Relaxed structures: Co2AuCuSn4

Films of Co2AuCuSn4 with (10-10) faces were cut to different thicknesses. Each has the bulk's composition, and bare surfaces. The in-plane lattice was held at the bulk's, and all atoms relaxed.

The (10-10) surface of Co2AuCuSn4 (P-3m1), 3.5 Å film, spin-polarized, relaxed in r2SCAN:
8
Lattice="4.044 0 0 0 10.4009 0 0 0 15.3224" pbc="T T F"
Sn 0 1.531 6.502
Sn 0 6.409 6.637
Co 2.022 7.775 7.484
Au 2.022 0 7.661
Cu 2.022 5.2 7.661
Co 2.022 2.626 7.838
Sn 0 3.992 8.685
Sn 0 8.87 8.82

The (10-10) surface of Co2AuCuSn4 (P-3m1), 3.5 Å film, spin-polarized, relaxed in PBEsol:
8
Lattice="4.0224 0 0 0 10.3343 0 0 0 15.3224" pbc="T T F"
Sn 0 1.545 6.548
Sn 0 6.52 6.82
Co 2.011 7.741 7.604
Au 2.011 0 7.661
Co 2.011 2.594 7.718
Cu 2.011 5.167 7.661
Sn 0 3.814 8.502
Sn 0 8.79 8.775

The (10-10) surface of Co2AuCuSn4 (P-3m1), 7.0 Å film, relaxed in r2SCAN:
16
Lattice="4.044 0 0 0 10.4009 0 0 0 18.8059" pbc="T T F"
Sn 0 1.549 6.591
Sn 0 6.396 6.713
Cu 2.022 5.055 7.743
Co 2.022 7.528 7.7
Au 2.022 10.277 7.67
Co 2.022 2.479 7.763
Sn 0 3.747 8.728
Sn 0 8.771 8.686
Sn 2.022 1.63 10.12
Sn 2.022 6.654 10.078
Co 0 7.922 11.043
Au 0 0.124 11.136
Co 0 2.873 11.106
Cu 0 5.346 11.063
Sn 2.022 4.005 12.093
Sn 2.022 8.852 12.215

The (10-10) surface of Co2AuCuSn4 (P-3m1), 7.0 Å film, relaxed in PBEsol:
16
Lattice="4.0224 0 0 0 10.3343 0 0 0 18.8059" pbc="T T F"
Sn 0 1.555 6.63
Sn 0 6.379 6.738
Cu 2.011 5.039 7.728
Co 2.011 7.526 7.698
Au 2.011 10.232 7.67
Co 2.011 2.508 7.763
Sn 0 8.745 8.718
Sn 0 3.758 8.764
Sn 2.011 6.576 10.042
Sn 2.011 1.59 10.088
Co 0 7.826 11.042
Au 0 0.103 11.136
Co 0 2.808 11.108
Cu 0 5.295 11.078
Sn 2.011 3.955 12.067
Sn 2.011 8.78 12.176

The (10-10) surface of Co2AuCuSn4 (P-3m1), 10.5 Å film, relaxed in r2SCAN:
24
Lattice="4.044 0 0 0 10.4009 0 0 0 22.2894" pbc="T T F"
Sn 0 1.549 6.572
Sn 0 6.482 6.688
Au 2.022 10.289 7.609
Co 2.022 2.587 7.679
Cu 2.022 5.105 7.702
Co 2.022 7.62 7.691
Sn 0 3.81 8.778
Sn 0 8.808 8.79
Sn 2.022 1.572 9.966
Sn 2.022 6.58 10.002
Au 0 0 11.145
Co 0 2.677 11.132
Cu 0 5.2 11.145
Co 0 7.724 11.157
Sn 2.022 3.821 12.288
Sn 2.022 8.829 12.323
Sn 0 1.593 13.5
Sn 0 6.591 13.511
Co 2.022 2.781 14.598
Cu 2.022 5.296 14.587
Co 2.022 7.814 14.611
Au 2.022 0.112 14.68
Sn 0 3.919 15.601
Sn 0 8.851 15.717

The (10-10) surface of Co2AuCuSn4 (P-3m1), 10.5 Å film, relaxed in PBEsol:
24
Lattice="4.0224 0 0 0 10.3343 0 0 0 22.2894" pbc="T T F"
Sn 0 1.556 6.606
Sn 0 6.459 6.711
Au 2.011 10.238 7.604
Co 2.011 2.599 7.689
Cu 2.011 5.084 7.696
Co 2.011 7.598 7.698
Sn 0 3.808 8.811
Sn 0 8.777 8.807
Sn 2.011 1.551 9.962
Sn 2.011 6.529 9.996
Au 0 0 11.145
Co 0 2.658 11.137
Cu 0 5.167 11.145
Co 0 7.677 11.153
Sn 2.011 3.805 12.293
Sn 2.011 8.783 12.327
Sn 0 1.557 13.482
Sn 0 6.526 13.479
Co 2.011 2.736 14.592
Cu 2.011 5.25 14.593
Co 2.011 7.735 14.601
Au 2.011 0.096 14.686
Sn 0 3.875 15.578
Sn 0 8.778 15.684
